Relaxed structures: Zr4TiZn

Films of Zr4TiZn were cut with (010) or (100) faces. Each has the bulk's composition, and bare surfaces. Indices refer to the conventional cell of the ordered crystal (Cmmm). On the tetragonal axes of the simpler crystal in which Ti and Zn aren't told apart, (010) is of the type {001} and (100) is of the type {110}. The in-plane lattice was held at the bulk's, and all atoms relaxed.

Zr4TiZn (Cmmm), relaxed in PBEsol:
{"group": "Cmmm", "cell": {"a": 4.312, "b": 12.93, "c": 4.249}, "sites": [["Ti", "2a", 0, 0, 0], ["Zn", "2c", 0, 0.5, 0.5], ["Zr", "4i", 0, 0.3428, 0], ["Zr", "4j", 0, 0.1601, 0.5]]}

Zr4TiZn (Cmmm), relaxed in r2SCAN+SOC:
{"group": "Cmmm", "cell": {"a": 4.384, "b": 12.96, "c": 4.346}, "sites": [["Ti", "2a", 0, 0, 0], ["Zn", "2c", 0, 0.5, 0.5], ["Zr", "4i", 0, 0.3417, 0], ["Zr", "4j", 0, 0.1596, 0.5]]}

The (010) surface of Zr4TiZn (Cmmm), 12.9 Å film, relaxed in r2SCAN:
12
Lattice="4.3424 0 0 0 4.3823 0 0 0 23.6008" pbc="T T F"
Zr 0 0 6.576
Zr 2.171 2.191 6.584
Zn 2.171 0 8.545
Ti 0 2.191 8.492
Zr 2.171 2.191 10.625
Zr 0 0 10.651
Zr 0 2.191 12.95
Zr 2.171 0 12.976
Ti 0 0 15.109
Zn 2.171 2.191 15.056
Zr 2.171 0 17.017
Zr 0 2.191 17.024

The (010) surface of Zr4TiZn (Cmmm), 12.9 Å film, relaxed in PBEsol:
12
Lattice="4.248 0 0 0 4.312 0 0 0 23.6008" pbc="T T F"
Zr 0 0 6.597
Zr 2.124 2.156 6.602
Ti 0 2.156 8.526
Zn 2.124 0 8.56
Zr 0 0 10.644
Zr 2.124 2.156 10.625
Zr 2.124 0 12.976
Zr 0 2.156 12.957
Zn 2.124 2.156 15.041
Ti 0 0 15.075
Zr 2.124 0 16.999
Zr 0 2.156 17.004

The (010) surface of Zr4TiZn (Cmmm), 12.9 Å film, relaxed in r2SCAN+SOC:
12
Lattice="4.3458 0 0 0 4.3838 0 0 0 23.6008" pbc="T T F"
Zr 0 0 6.583
Zr 2.173 2.192 6.588
Zn 2.173 0 8.547
Ti 0 2.192 8.495
Zr 2.173 2.192 10.626
Zr 0 0 10.652
Zr 0 2.192 12.949
Zr 2.173 0 12.975
Ti 0 0 15.106
Zn 2.173 2.192 15.053
Zr 2.173 0 17.013
Zr 0 2.192 17.018

The (100) surface of Zr4TiZn (Cmmm), 10.8 Å film, relaxed in r2SCAN:
30
Lattice="12.9735 0 0 0 4.3424 0 0 0 21.6186" pbc="T T F"
Zr 1.977 0 6.439
Zr 10.996 0 6.439
Zr 4.398 2.171 6.512
Zr 8.576 2.171 6.512
Ti 6.487 0 6.585
Zn 0 2.171 6.664
Ti 0 0 8.439
Zr 4.435 0 8.581
Zr 8.539 0 8.581
Zr 2.12 2.171 8.594
Zn 6.487 2.171 8.592
Zr 10.854 2.171 8.594
Zr 2.062 0 10.809
Ti 6.487 0 10.809
Zr 10.912 0 10.809
Zn 0 2.171 10.809
Zr 4.483 2.171 10.809
Zr 8.491 2.171 10.809
Zr 4.435 0 13.038
Zr 8.539 0 13.038
Zr 2.12 2.171 13.025
Zn 6.487 2.171 13.027
Zr 10.854 2.171 13.025
Ti 0 0 13.179
Ti 6.487 0 15.034
Zn 0 2.171 14.955
Zr 4.398 2.171 15.106
Zr 8.576 2.171 15.106
Zr 1.977 0 15.18
Zr 10.996 0 15.18

The (100) surface of Zr4TiZn (Cmmm), 10.8 Å film, relaxed in PBEsol:
30
Lattice="12.9331 0 0 0 4.248 0 0 0 21.6186" pbc="T T F"
Zr 1.962 0 6.498
Zr 10.972 0 6.498
Zr 4.362 2.124 6.577
Zr 8.571 2.124 6.577
Ti 6.467 0 6.672
Zn 0 2.124 6.712
Ti 0 0 8.508
Zr 4.429 0 8.627
Zr 8.504 0 8.627
Zr 2.121 2.124 8.631
Zn 6.467 2.124 8.617
Zr 10.812 2.124 8.631
Zr 2.049 0 10.809
Ti 6.467 0 10.809
Zr 10.884 0 10.809
Zn 0 2.124 10.809
Zr 4.48 2.124 10.809
Zr 8.453 2.124 10.809
Zr 4.429 0 12.992
Zr 8.504 0 12.992
Zr 2.121 2.124 12.988
Zn 6.467 2.124 13.002
Zr 10.812 2.124 12.988
Ti 0 0 13.111
Ti 6.467 0 14.946
Zn 0 2.124 14.907
Zr 4.362 2.124 15.042
Zr 8.571 2.124 15.042
Zr 1.962 0 15.121
Zr 10.972 0 15.121

The (100) surface of Zr4TiZn (Cmmm), 10.8 Å film, relaxed in r2SCAN+SOC:
30
Lattice="12.9613 0 0 0 4.3458 0 0 0 21.6186" pbc="T T F"
Zr 1.979 0 6.439
Zr 10.982 0 6.439
Zr 4.396 2.173 6.512
Zr 8.566 2.173 6.512
Ti 6.481 0 6.584
Zn 0 2.173 6.662
Ti 0 0 8.436
Zr 4.428 0 8.582
Zr 8.533 0 8.582
Zr 2.118 2.173 8.594
Zn 6.481 2.173 8.592
Zr 10.844 2.173 8.594
Zr 2.061 0 10.809
Ti 6.481 0 10.809
Zr 10.9 0 10.809
Zn 0 2.173 10.809
Zr 4.477 2.173 10.809
Zr 8.485 2.173 10.809
Zr 4.428 0 13.037
Zr 8.533 0 13.037
Zr 2.118 2.173 13.024
Zn 6.481 2.173 13.026
Zr 10.844 2.173 13.024
Ti 0 0 13.182
Ti 6.481 0 15.035
Zn 0 2.173 14.957
Zr 4.396 2.173 15.107
Zr 8.566 2.173 15.107
Zr 1.979 0 15.18
Zr 10.982 0 15.18
